Al3FeO6 (R3)

This crystal was modelled from Fe2O3 (R-3c) by replacing 75% of the Fe by Al in an ordered pattern.

Method
We optimised the atoms and lattice with plane-wave PBE in VASP, keeping the symmetry. For comparison we relaxed it with the machine-learned potential MACE-MPA-0.

Computing times, on virtual CPUs of a shared server
Method | k-points | One run
PBE (VASP) | 9×9×9 | 3.3 min on 12 CPUs
MACE-MPA-0 | n/a | under 1 s on 1 CPU
One run is the wall time to compute the 10-atom cell from scratch, at fixed geometry with those k-points, plus any analysis of its bands, orbitals and charges, which differs between methods.

In PBE, the valence edge lies off the points of symmetry and was only roughly located, which at times puts the hole mass 10% or more off. The spins were started parallel, and another order may lie lower.

Structure
data_Al3FeO6
_symmetry_space_group_name_H-M 'R3'
_symmetry_Int_Tables_number 146
_cell_length_a 4.891
_cell_length_b 4.891
_cell_length_c 13.287
_cell_angle_alpha 90
_cell_angle_beta 90
_cell_angle_gamma 120
loop_
_atom_site_label
_atom_site_fract_x
_atom_site_fract_y
_atom_site_fract_z
O1 0.3085 0.0219 0.2501
O2 0.661 0.0164 0.0876
Al1 0 0 0.1481
Al2 0 0 0.3545
Al3 0 0 0.8468
Fe1 0 0 0.6375

Al has 6 O at 1.88 to 2.01 Å; Fe has 6 O at 1.94 to 2.18 Å.

Properties
Band gap (eV): PBE gives 0.75
Formation energy (eV/atom): PBE gives −2.528
Spin moment per atom (μB): PBE gives 0.50
Volume per atom (Å³): PBE gives 9.18, MACE-MPA-0 gives 9.19
Bulk modulus (GPa): MACE-MPA-0 gives 206
Harmonic-mean hole mass (m_e): PBE gives 1.98

In PBE the valence edge is mainly O p and Fe d; the conduction edge is mainly Fe d. The force field rigid-ion Morse disagrees on the bulk modulus, giving 263 GPa. Local-orbital PBE in the program CP2K disagrees on the band gap, giving 1.01 eV.

Stability
At 0 K, MACE-MPA-0 finds no imaginary vibration in a supercell of 80 atoms.